Relaxed structures from a DFT study of interstitial F in LiTaO3 (R3c)

They can include metastable forms and reference structures, such as a clean host or a free molecule. Learned potentials proposed many of the starting structures, and made any amorphous part.

A periodic cell (FLi38O114Ta38, charge +3), relaxed in r2SCAN:
191
Lattice="7.706 10.3812 4.6005 12.8434 -1.483 -4.6005 -5.1374 11.8642 -4.6005" pbc="T T T"
Li 7.699 10.387 -9.165
O 8.386 8.976 -7.508
O 6.147 10.526 -7.511
O 8.613 11.671 -7.517
Li 5.137 8.883 -6.862
Li 10.287 8.914 -6.868
Li 7.581 13.259 -6.915
Ta 9.994 14.757 -6.314
Ta 10.229 5.94 -6.199
Ta 2.563 10.375 -6.181
Ta 7.715 10.38 -6.158
O 12.705 15.567 -6.058
O 11.935 14.536 -5.448
O 12.183 3.025 -5.255
O 9.691 16.328 -5.287
O 9.283 4.609 -5.21
O 6.788 5.705 -5.233
O 11.924 5.765 -5.236
O 4.511 7.453 -5.223
O 9.621 7.467 -5.214
O 1.565 9.057 -5.217
O 6.71 9.06 -5.204
O 11.835 9.053 -5.224
O -0.912 10.201 -5.226
O 4.213 10.166 -5.222
O 9.359 10.184 -5.206
O 1.927 11.926 -5.227
O 7.058 11.923 -5.219
O 12.219 11.933 -5.243
O 4.133 13.53 -5.195
O 9.289 13.471 -5.213
O 6.812 14.617 -5.239
O 11.844 17.987 -5.204
Li 10.279 2.946 -4.556
Li 2.577 7.416 -4.627
Li 7.693 7.398 -4.639
Li 12.853 7.45 -4.552
Li 0 11.888 -4.576
Li 5.117 11.857 -4.57
Li 10.304 11.846 -4.541
Li 7.696 16.32 -4.534
Li 13.003 16.538 -4.396
Ta 12.762 4.524 -3.962
Ta 10.274 -0.035 -3.87
Ta 7.715 4.433 -3.877
Ta -0.037 8.936 -3.924
Ta 5.131 8.913 -3.88
Ta 10.312 8.903 -3.9
Ta -2.6 13.324 -3.904
Ta 2.554 13.34 -3.893
Ta 10.281 17.786 -3.883
Ta 15.455 17.838 -3.873
Ta 7.661 13.335 -3.848
Ta 12.922 13.26 -3.832
O 13.724 3.078 -2.959
O 11.206 13.148 -2.974
O -1.982 14.94 -2.994
O 13.47 14.878 -2.969
O 3.42 17.553 -2.953
O 8.62 17.554 -2.957
O 8.626 -0.221 -2.918
O 5.777 1.536 -2.909
O 10.895 1.521 -2.921
O 3.567 3.148 -2.905
O 8.704 3.118 -2.906
O 6.056 4.243 -2.927
O 11.175 4.241 -2.946
O 3.191 5.984 -2.926
O 8.337 5.979 -2.918
O 13.471 5.961 -2.92
O 0.968 7.573 -2.93
O 6.136 7.575 -2.91
O 11.268 7.569 -2.916
O -1.654 8.691 -2.935
O 3.477 8.687 -2.931
O 8.634 8.718 -2.905
O 13.751 8.675 -2.921
O 0.638 10.428 -2.915
O 5.767 10.444 -2.922
O 10.93 10.431 -2.929
O 16.057 10.42 -2.908
O 8.708 12.034 -2.922
O 13.845 11.967 -2.884
O -1.574 12.058 -2.909
O 3.563 12.053 -2.911
O 0.902 13.119 -2.935
O 16.334 13.123 -2.923
O 6.034 13.158 -2.911
O 3.104 14.934 -2.93
O 8.339 14.876 -2.934
O 6.11 16.467 -2.904
O 11.299 16.464 -2.945
O 16.42 16.473 -2.902
O 13.797 17.595 -2.922
O 10.901 19.311 -2.917
Li 5.115 5.928 -2.63
O 0.622 16.505 -2.598
Li 7.711 1.472 -2.28
Li -0.03 5.896 -2.326
Li 2.58 10.389 -2.264
Li 7.696 10.429 -2.265
Li -0.154 14.631 -2.32
Li 5.136 14.816 -2.258
Li 10.273 14.823 -2.304
Li 15.399 14.816 -2.269
Li 7.71 19.256 -2.307
Li 10.262 5.911 -2.247
Li 15.364 5.994 -2.231
Li 12.843 10.338 -2.219
Ta 2.455 7.439 -1.66
Ta 7.763 7.489 -1.651
Ta -0.01 2.954 -1.572
Ta 5.138 2.955 -1.589
Ta 10.292 2.954 -1.586
Ta 12.826 7.402 -1.567
Ta 17.986 7.417 -1.585
Ta 0.021 11.852 -1.587
Ta 5.123 11.862 -1.564
Ta 10.288 11.865 -1.588
Ta 7.703 16.301 -1.577
Ta 12.846 16.298 -1.575
Ta 5.134 20.772 -1.604
Ta 15.456 11.849 -1.543
Ta 2.667 16.305 -1.505
O 1.918 0.064 -0.631
O 4.134 1.659 -0.611
O 1.642 2.757 -0.647
O 6.775 2.788 -0.608
O 4.495 4.5 -0.572
O 9.664 4.503 -0.639
O 1.559 6.089 -0.633
O 6.746 6.052 -0.578
O 11.826 6.093 -0.597
O 9.341 7.2 -0.619
O 14.487 7.175 -0.639
O 4.208 7.28 -0.647
O 1.915 8.95 -0.627
O 7.053 8.93 -0.619
O 12.209 8.944 -0.619
O 17.341 8.951 -0.63
O 9.273 10.55 -0.631
O 14.427 10.536 -0.6
O 19.553 10.533 -0.604
O 4.111 10.554 -0.619
O 6.778 11.648 -0.628
O 1.644 11.665 -0.608
O 11.932 11.655 -0.628
O 17.085 11.658 -0.606
O 4.495 13.418 -0.63
O 9.645 13.399 -0.638
O 14.778 13.387 -0.625
O 1.601 15.009 -0.566
O 6.713 14.984 -0.601
O 11.851 14.992 -0.61
O 4.274 16.12 -0.603
O 9.355 16.111 -0.631
O 2.061 17.879 -0.604
O 7.068 17.854 -0.639
O 4.181 19.469 -0.589
O 1.656 20.547 -0.623
Li 2.555 4.418 -0.148
Li 7.841 4.389 -0.087
Li 10.283 8.899 0.027
Li 15.404 8.879 0.031
Li 5.133 9.011 0.038
Li 2.622 13.323 0.045
Li 7.72 13.328 0.023
Li 12.853 13.35 0.038
Li 5.178 17.809 0.047
Ta 5.171 6.089 0.432
Ta 10.256 5.921 0.73
Ta 2.556 10.378 0.739
Ta 7.715 10.381 0.715
Ta 12.851 10.38 0.723
Ta 10.251 14.823 0.709
Ta 5.166 14.797 0.758
F 3.291 5.825 1.487
O 5.734 7.416 1.687
O 10.9 7.455 1.685
O 3.569 9.055 1.68
O 8.708 9.052 1.681
O 13.844 9.053 1.685
O 6.057 10.15 1.66
O 11.196 10.182 1.672
O 8.342 11.908 1.672
O 6.129 13.461 1.687
O 8.61 14.609 1.662
O 5.779 16.349 1.695
Li 7.693 7.394 2.342
Li 5.141 11.829 2.341
Li 10.264 11.879 2.31

A periodic cell (FLi38O114Ta38, atomic moments summing to 0.9 μB), relaxed in r2SCAN:
191
Lattice="7.706 10.3812 4.6005 12.8434 -1.483 -4.6005 -5.1374 11.8642 -4.6005" pbc="T T T"
Li 7.723 10.384 -9.154
O 8.366 8.944 -7.504
O 6.149 10.546 -7.495
O 8.634 11.654 -7.519
Li 5.138 8.897 -6.863
Li 10.291 8.898 -6.859
Li 7.713 13.344 -6.861
Ta 10.264 5.928 -6.179
Ta 2.573 10.379 -6.181
Ta 7.71 10.378 -6.172
Ta 10.276 14.835 -6.191
O 12.162 2.988 -5.231
O 9.263 4.604 -5.222
O 6.785 5.725 -5.219
O 11.912 5.718 -5.22
O 4.492 7.46 -5.223
O 9.634 7.465 -5.221
O 1.569 9.056 -5.226
O 6.708 9.054 -5.217
O 11.827 9.083 -5.222
O -0.905 10.172 -5.215
O 4.215 10.166 -5.213
O 9.356 10.187 -5.211
O 1.924 11.905 -5.217
O 7.063 11.913 -5.215
O 12.186 11.926 -5.226
O 4.134 13.502 -5.217
O 9.267 13.516 -5.225
O 6.78 14.626 -5.211
O 11.92 14.634 -5.228
O 9.635 16.363 -5.232
O 11.857 17.952 -5.213
Li 10.255 2.955 -4.561
Li 2.565 7.409 -4.567
Li 7.711 7.412 -4.561
Li 12.735 7.43 -4.567
Li 0.002 11.862 -4.565
Li 5.136 11.856 -4.563
Li 10.272 11.875 -4.565
Li 7.709 16.312 -4.569
Li 12.851 16.314 -4.563
Ta 10.283 0.002 -3.855
Ta 12.813 4.418 -3.894
Ta 7.707 4.453 -3.868
Ta 0.007 8.87 -3.881
Ta 5.144 8.877 -3.879
Ta 10.264 8.911 -3.875
Ta -2.563 13.342 -3.878
Ta 7.704 13.341 -3.878
Ta 2.567 13.352 -3.883
Ta 12.836 13.353 -3.881
Ta 10.277 17.794 -3.888
Ta 15.42 17.807 -3.876
O 1.026 7.533 -2.976
O 13.768 8.624 -2.981
O 16.017 10.456 -2.961
O 8.631 -0.195 -2.904
O 5.791 1.529 -2.932
O 10.932 1.54 -2.907
O 3.572 3.125 -2.924
O 8.695 3.118 -2.915
O 13.851 3.114 -2.943
O 11.164 4.22 -2.938
O 6.054 4.25 -2.92
O 13.38 5.908 -2.859
O 3.169 5.979 -2.896
O 8.366 5.979 -2.924
O 6.164 7.565 -2.931
O 11.269 7.584 -2.923
O -1.633 8.684 -2.91
O 3.498 8.659 -2.918
O 8.627 8.699 -2.915
O 0.663 10.421 -2.912
O 5.776 10.414 -2.917
O 10.93 10.438 -2.922
O -1.553 12.023 -2.925
O 3.575 12.023 -2.927
O 8.71 12.025 -2.92
O 13.832 12.039 -2.911
O 0.918 13.142 -2.927
O 6.058 13.121 -2.905
O 16.332 13.138 -2.92
O 11.188 13.153 -2.925
O -1.92 14.875 -2.924
O 3.212 14.88 -2.923
O 8.347 14.876 -2.922
O 13.488 14.884 -2.924
O 1.008 16.485 -2.927
O 6.136 16.467 -2.916
O 11.279 16.476 -2.922
O 16.423 16.468 -2.922
O 3.49 17.598 -2.913
O 8.629 17.584 -2.926
O 13.774 17.594 -2.915
O 10.918 19.326 -2.927
O 16.509 7.856 -2.736
Li 2.613 10.389 -2.414
Li 7.703 1.478 -2.259
Li 0.013 5.921 -2.264
Li 5.132 5.933 -2.282
Li 10.282 5.926 -2.264
Li 15.414 5.967 -2.325
Li 7.704 10.378 -2.257
Li 12.855 10.361 -2.282
Li 0.002 14.839 -2.271
Li 5.133 14.82 -2.261
Li 10.271 14.835 -2.267
Li 15.411 14.832 -2.267
Li 7.717 19.277 -2.266
Ta -0.003 2.951 -1.579
Ta 5.139 2.953 -1.585
Ta 10.273 2.964 -1.573
Ta 2.567 7.385 -1.567
Ta 7.717 7.404 -1.57
Ta 12.837 7.399 -1.58
Ta 5.134 11.847 -1.58
Ta 0.008 11.881 -1.567
Ta 10.285 11.862 -1.58
Ta 15.404 11.881 -1.569
Ta 2.566 16.321 -1.579
Ta 7.705 16.305 -1.585
Ta 12.847 16.31 -1.581
Ta 5.15 20.751 -1.569
Ta 18.003 7.426 -1.544
O 1.587 9.165 -1.044
O 4.329 7.12 -0.779
O 1.506 6.042 -0.702
O 4.098 10.474 -0.652
O 1.934 0.041 -0.62
O 4.137 1.633 -0.628
O 1.648 2.753 -0.623
O 6.791 2.753 -0.627
O 4.494 4.465 -0.61
O 9.631 4.5 -0.617
O 6.752 6.069 -0.607
O 11.838 6.095 -0.602
O 9.371 7.214 -0.622
O 14.495 7.206 -0.638
O 7.074 8.935 -0.612
O 12.205 8.953 -0.638
O 9.285 10.54 -0.625
O 14.415 10.53 -0.638
O 19.555 10.539 -0.606
O 6.773 11.635 -0.617
O 17.055 11.648 -0.622
O 1.644 11.739 -0.589
O 11.928 11.665 -0.62
O 4.492 13.37 -0.615
O 9.63 13.395 -0.622
O 14.76 13.398 -0.617
O 1.557 15 -0.623
O 6.7 14.982 -0.623
O 11.839 14.998 -0.611
O 4.212 16.091 -0.621
O 9.354 16.099 -0.63
O 7.06 17.841 -0.624
O 1.928 17.853 -0.623
O 4.16 19.429 -0.606
O 1.706 20.563 -0.611
O 17.388 8.945 -0.537
Li 2.554 4.436 0.026
Li 7.715 4.436 0.044
Li 5.172 8.852 0.013
Li 10.288 8.897 0.037
Li 15.431 8.895 0.021
Li 7.702 13.332 0.033
Li 2.569 13.386 0.043
Li 12.84 13.352 0.041
Li 5.137 17.778 0.038
F 2.481 8.087 0.395
Ta 5.136 5.928 0.689
Ta 10.275 5.933 0.729
Ta 2.579 10.419 0.704
Ta 7.726 10.372 0.733
Ta 12.847 10.375 0.715
Ta 5.143 14.821 0.725
Ta 10.259 14.818 0.718
O 3.491 5.726 1.654
O 5.728 7.492 1.652
O 10.934 7.458 1.686
O 8.732 9.044 1.677
O 13.853 9.057 1.673
O 6.123 10.191 1.729
O 11.208 10.169 1.679
O 8.37 11.914 1.673
O 6.135 13.486 1.675
O 8.616 14.612 1.669
O 5.782 16.351 1.679
Li 7.694 7.42 2.331
Li 10.281 11.858 2.337
Li 5.136 11.845 2.363

A periodic cell (FLi38O114Ta38, charge +2, atomic moments summing to 0.9 μB), relaxed in r2SCAN:
191
Lattice="7.706 10.3812 4.6005 12.8434 -1.483 -4.6005 -5.1374 11.8642 -4.6005" pbc="T T T"
Li 7.715 10.377 -9.162
O 8.373 8.953 -7.517
O 6.16 10.511 -7.514
O 8.633 11.668 -7.506
Li 5.143 8.868 -6.872
Li 10.291 8.909 -6.874
Li 7.617 13.282 -6.851
Ta 10.027 14.794 -6.316
Ta 10.228 5.935 -6.211
Ta 2.565 10.362 -6.174
Ta 7.711 10.37 -6.153
O 12.081 15.393 -5.76
O 9.185 13.48 -5.281
O 9.626 16.351 -5.289
O 12.178 3.016 -5.243
O 9.274 4.598 -5.225
O 6.788 5.697 -5.234
O 11.912 5.752 -5.236
O 4.503 7.436 -5.221
O 9.623 7.459 -5.226
O 1.565 9.044 -5.211
O 6.715 9.038 -5.211
O 11.843 9.055 -5.223
O 4.219 10.15 -5.222
O -0.918 10.176 -5.213
O 9.364 10.176 -5.211
O 1.929 11.899 -5.219
O 7.039 11.891 -5.207
O 12.216 11.918 -5.189
O 4.131 13.502 -5.213
O 6.771 14.621 -5.213
O 11.827 17.972 -5.225
O 11.629 14.444 -4.923
Li 2.567 7.395 -4.573
Li 7.704 7.389 -4.601
Li 12.862 7.439 -4.571
Li 5.122 11.84 -4.563
Li 0.004 11.867 -4.56
Li 10.274 11.869 -4.553
Li 10.277 2.953 -4.546
Li 7.688 16.306 -4.546
Li 12.977 16.552 -4.445
Ta 12.765 4.517 -3.961
Ta 10.291 -0.032 -3.852
Ta 7.712 4.434 -3.877
Ta -0.005 8.896 -3.88
Ta 5.137 8.89 -3.878
Ta 10.319 8.896 -3.903
Ta 2.585 13.325 -3.884
Ta 7.672 13.333 -3.856
Ta -2.581 13.355 -3.879
Ta 10.27 17.779 -3.881
Ta 15.441 17.823 -3.883
Ta 12.956 13.192 -3.744
O 13.749 3.089 -2.956
O 11.301 16.447 -2.958
O 8.639 -0.232 -2.908
O 5.785 1.518 -2.907
O 10.912 1.514 -2.904
O 3.572 3.118 -2.916
O 8.707 3.112 -2.917
O 6.057 4.235 -2.929
O 11.177 4.238 -2.938
O 3.196 5.966 -2.93
O 8.352 5.976 -2.933
O 13.477 5.958 -2.927
O 0.999 7.571 -2.922
O 6.144 7.562 -2.92
O 11.275 7.558 -2.922
O -1.656 8.682 -2.928
O 3.486 8.679 -2.93
O 8.631 8.708 -2.929
O 13.762 8.667 -2.916
O 0.631 10.425 -2.905
O 5.782 10.417 -2.917
O 10.925 10.403 -2.907
O 16.09 10.394 -2.888
O 13.878 11.862 -2.855
O 3.574 12.008 -2.918
O 8.725 12.03 -2.928
O -1.566 12.067 -2.894
O 0.922 13.117 -2.925
O 6.038 13.136 -2.91
O 11.236 13.094 -2.887
O 16.31 13.098 -2.924
O 13.503 14.816 -2.906
O -1.898 14.945 -2.906
O 3.177 14.869 -2.907
O 8.348 14.864 -2.93
O 0.956 16.466 -2.947
O 6.123 16.466 -2.909
O 16.406 16.458 -2.922
O 3.465 17.572 -2.924
O 8.622 17.557 -2.939
O 13.782 17.568 -2.93
O 10.912 19.296 -2.918
Li 5.106 5.915 -2.407
Li 0.043 14.774 -2.424
Li 7.715 1.46 -2.263
Li -0.003 5.915 -2.319
Li 10.265 5.915 -2.252
Li 2.568 10.368 -2.265
Li 7.704 10.41 -2.27
Li 10.281 14.803 -2.273
Li 15.419 14.806 -2.259
Li 7.705 19.252 -2.263
Li 15.376 6.003 -2.246
Li 12.836 10.297 -2.194
Li 5.112 14.821 -2.25
Ta 5.151 2.949 -1.588
Ta -0.012 2.954 -1.574
Ta 10.272 2.962 -1.576
Ta 2.555 7.419 -1.595
Ta 12.832 7.392 -1.571
Ta 17.978 7.421 -1.591
Ta 7.766 7.484 -1.649
Ta 5.135 11.84 -1.565
Ta 10.282 11.841 -1.563
Ta 0.019 11.874 -1.581
Ta 2.549 16.322 -1.576
Ta 7.7 16.296 -1.574
Ta 12.843 16.288 -1.573
Ta 5.149 20.767 -1.577
Ta 15.475 11.819 -1.518
O 4.233 7.205 -0.661
O 1.945 0.061 -0.598
O 4.138 1.664 -0.596
O 1.646 2.77 -0.613
O 6.786 2.753 -0.615
O 4.489 4.506 -0.641
O 9.631 4.494 -0.62
O 1.54 6.089 -0.646
O 6.76 6.065 -0.629
O 11.83 6.079 -0.609
O 9.355 7.202 -0.627
O 14.489 7.183 -0.631
O 1.93 8.94 -0.62
O 7.06 8.923 -0.616
O 12.209 8.933 -0.616
O 17.343 8.94 -0.617
O 4.126 10.529 -0.615
O 9.27 10.514 -0.618
O 14.447 10.511 -0.568
O 19.558 10.524 -0.608
O 6.79 11.64 -0.621
O 11.931 11.63 -0.607
O 1.653 11.663 -0.606
O 17.112 11.651 -0.595
O 4.495 13.381 -0.619
O 9.628 13.373 -0.62
O 14.782 13.359 -0.612
O 1.474 15.023 -0.608
O 6.687 14.984 -0.613
O 11.839 14.972 -0.624
O 4.173 16.078 -0.61
O 9.351 16.087 -0.629
O 7.069 17.837 -0.627
O 1.949 17.861 -0.625
O 4.147 19.441 -0.61
O 1.647 20.54 -0.626
Li 2.57 4.465 -0.207
Li 7.764 4.393 0.03
Li 5.123 8.912 0.027
Li 10.284 8.884 0.05
Li 15.421 8.864 0.023
Li 2.619 13.323 0.024
Li 7.7 13.336 0.035
Li 12.848 13.329 0.044
Li 5.145 17.774 0.014
Ta 5.286 5.955 0.545
Ta 10.267 5.923 0.732
Ta 2.568 10.378 0.736
Ta 7.716 10.37 0.725
Ta 12.855 10.36 0.737
Ta 5.128 14.808 0.733
Ta 10.266 14.81 0.717
F 3.315 5.847 1.424
O 5.738 7.421 1.675
O 10.908 7.457 1.689
O 3.57 9.045 1.678
O 13.84 9.032 1.697
O 8.71 9.053 1.697
O 6.056 10.148 1.669
O 11.199 10.168 1.691
O 8.345 11.898 1.688
O 6.134 13.489 1.685
O 8.622 14.603 1.677
O 5.766 16.35 1.675
Li 5.163 11.837 2.341
Li 10.274 11.863 2.333
Li 7.707 7.41 2.354

A periodic cell (FLi38O114Ta38, charge +4, atomic moments summing to 0.9 μB), relaxed in r2SCAN:
191
Lattice="7.706 10.3812 4.6005 12.8434 -1.483 -4.6005 -5.1374 11.8642 -4.6005" pbc="T T T"
O 8.375 8.95 -7.53
O 6.195 10.598 -7.442
O 8.733 11.841 -7.233
Li 5.041 8.871 -6.882
Li 10.328 8.909 -6.904
O 8.382 12.947 -6.52
Ta 10.409 15.032 -6.388
Ta 10.252 5.96 -6.224
Ta 7.659 10.081 -6.202
Ta 2.566 10.358 -6.189
O 9.25 13.24 -5.454
O 12.232 2.957 -5.155
O 9.29 4.606 -5.222
O 6.789 5.711 -5.238
O 11.915 5.742 -5.24
O 4.467 7.442 -5.192
O 9.609 7.464 -5.229
O 6.698 8.904 -5.187
O 1.549 9.053 -5.224
O 11.799 9.074 -5.241
O 4.229 10.123 -5.244
O -0.923 10.183 -5.214
O 9.281 10.189 -5.202
O 1.955 11.908 -5.222
O 12.193 11.916 -5.227
O 4.157 13.497 -5.212
O 6.815 14.56 -5.186
O 11.866 14.604 -5.246
O 9.604 16.303 -5.217
O 11.82 17.939 -5.237
O 11.897 0.205 -5.14
F 6.916 11.735 -5.058
Li 10.272 2.942 -4.601
Li 2.537 7.4 -4.574
Li 12.834 7.462 -4.571
Li 0.105 11.788 -4.583
Li 7.692 16.328 -4.599
Li 7.708 7.322 -4.51
Li 10.328 11.728 -4.498
Li 5.003 11.795 -4.519
Li 12.794 16.287 -4.534
Ta -2.313 13.386 -4.08
Ta 15.359 17.723 -3.958
Ta 10.253 -0.008 -3.891
Ta 7.777 4.446 -3.917
Ta 12.81 4.553 -3.918
Ta 0.008 8.907 -3.873
Ta 10.281 8.883 -3.887
Ta 2.562 13.342 -3.894
Ta 12.821 13.347 -3.873
Ta 10.253 17.774 -3.883
Ta 5.074 8.879 -3.83
Ta 7.606 13.416 -3.761
Li 12.692 1.739 -3.621
O 10.898 1.55 -2.959
O 13.909 3.194 -2.998
O 8.69 12.044 -2.981
O 11.151 13.143 -2.956
O -1.908 14.915 -2.97
O 8.638 -0.222 -2.908
O 5.788 1.562 -2.949
O 3.572 3.142 -2.902
O 8.722 3.138 -2.901
O 11.23 4.237 -2.897
O 6.071 4.301 -2.937
O 3.201 5.995 -2.93
O 8.35 5.997 -2.943
O 13.489 6.019 -2.923
O 0.999 7.581 -2.923
O 6.112 7.578 -2.885
O 11.26 7.573 -2.918
O -1.655 8.696 -2.922
O 3.443 8.723 -2.902
O 8.608 8.701 -2.922
O 13.731 8.709 -2.91
O 0.635 10.443 -2.93
O 5.75 10.434 -2.931
O 10.895 10.433 -2.947
O 16.033 10.437 -2.923
O -1.581 12.046 -2.926
O 3.575 12.031 -2.923
O 13.827 12.04 -2.91
O 0.918 13.142 -2.933
O 16.321 13.145 -2.913
O 6.023 13.186 -2.859
O 3.204 14.884 -2.923
O 8.381 14.855 -2.903
O 13.462 14.888 -2.939
O 0.98 16.48 -2.917
O 6.144 16.463 -2.914
O 11.284 16.48 -2.93
O 16.406 16.476 -2.934
O 3.48 17.584 -2.924
O 8.612 17.567 -2.922
O 13.761 17.616 -2.909
O 10.889 19.318 -2.937
Li 7.721 1.466 -2.277
Li 0.01 5.955 -2.311
Li 5.112 5.989 -2.342
Li 15.382 6.07 -2.275
Li 2.532 10.402 -2.256
Li 7.686 10.41 -2.298
Li 12.817 10.398 -2.258
Li 10.299 14.842 -2.25
Li 15.374 14.819 -2.288
Li 7.698 19.29 -2.282
Li 10.276 5.912 -2.229
Li 0.012 14.822 -2.23
Li 5.106 14.864 -2.223
Ta 5.239 3.078 -1.681
Ta 10.304 2.938 -1.577
Ta 2.551 7.427 -1.568
Ta 12.821 7.435 -1.554
Ta 17.957 7.39 -1.594
Ta 7.747 7.457 -1.611
Ta -0.01 11.883 -1.586
Ta 10.259 11.868 -1.585
Ta 15.399 11.86 -1.579
Ta 2.557 16.278 -1.61
Ta 12.846 16.323 -1.569
Ta 5.146 20.771 -1.573
Ta 5.084 11.833 -1.534
Ta 7.683 16.348 -1.548
O 4.251 1.621 -0.664
O 1.917 0.066 -0.554
O 6.813 2.771 -0.642
O 4.492 4.495 -0.617
O 9.675 4.482 -0.618
O 1.544 6.099 -0.647
O 6.746 6.07 -0.637
O 11.834 6.1 -0.608
O 4.221 7.203 -0.64
O 9.351 7.205 -0.614
O 14.48 7.192 -0.63
O 1.903 8.943 -0.599
O 7.048 8.935 -0.607
O 17.371 8.931 -0.595
O 12.181 8.956 -0.601
O 4.109 10.515 -0.604
O 9.243 10.548 -0.648
O 14.396 10.542 -0.618
O 17.058 11.628 -0.626
O 1.633 11.652 -0.626
O 6.765 11.655 -0.631
O 11.899 11.653 -0.633
O 4.469 13.383 -0.6
O 9.622 13.392 -0.617
O 14.777 13.396 -0.61
O 1.533 14.998 -0.633
O 6.688 14.99 -0.621
O 11.834 14.984 -0.627
O 4.196 16.1 -0.619
O 9.338 16.105 -0.616
O 1.896 17.833 -0.615
O 7.038 17.852 -0.608
O 4.117 19.46 -0.618
O 1.638 20.543 -0.625
O 1.596 2.728 -0.548
Li 2.522 4.462 -0.154
Li 7.696 13.347 -0.054
Li 12.847 13.335 -0.055
Li 7.787 4.428 0.008
Li 5.107 8.9 0.039
Li 10.263 8.914 0.044
Li 15.4 8.88 0.029
Li 2.547 13.351 0.044
Li 5.127 17.811 0.008
Ta 5.265 5.958 0.623
Ta 10.277 5.926 0.734
Ta 2.522 10.393 0.734
Ta 7.678 10.366 0.7
Ta 12.846 10.391 0.724
Ta 5.108 14.846 0.718
Ta 10.293 14.844 0.705
O 3.528 5.862 1.664
O 5.801 7.479 1.653
O 10.9 7.467 1.704
O 3.57 9.085 1.688
O 8.712 9.092 1.692
O 13.844 9.073 1.688
O 6.058 10.19 1.702
O 11.195 10.189 1.698
O 8.354 11.911 1.665
O 6.117 13.497 1.691
O 8.636 14.634 1.695
O 5.777 16.357 1.684
Li 10.277 11.871 2.132
Li 7.731 7.437 2.283
Li 5.083 11.854 2.307
Ta 7.688 13.347 2.911
Li 7.677 10.348 4.324
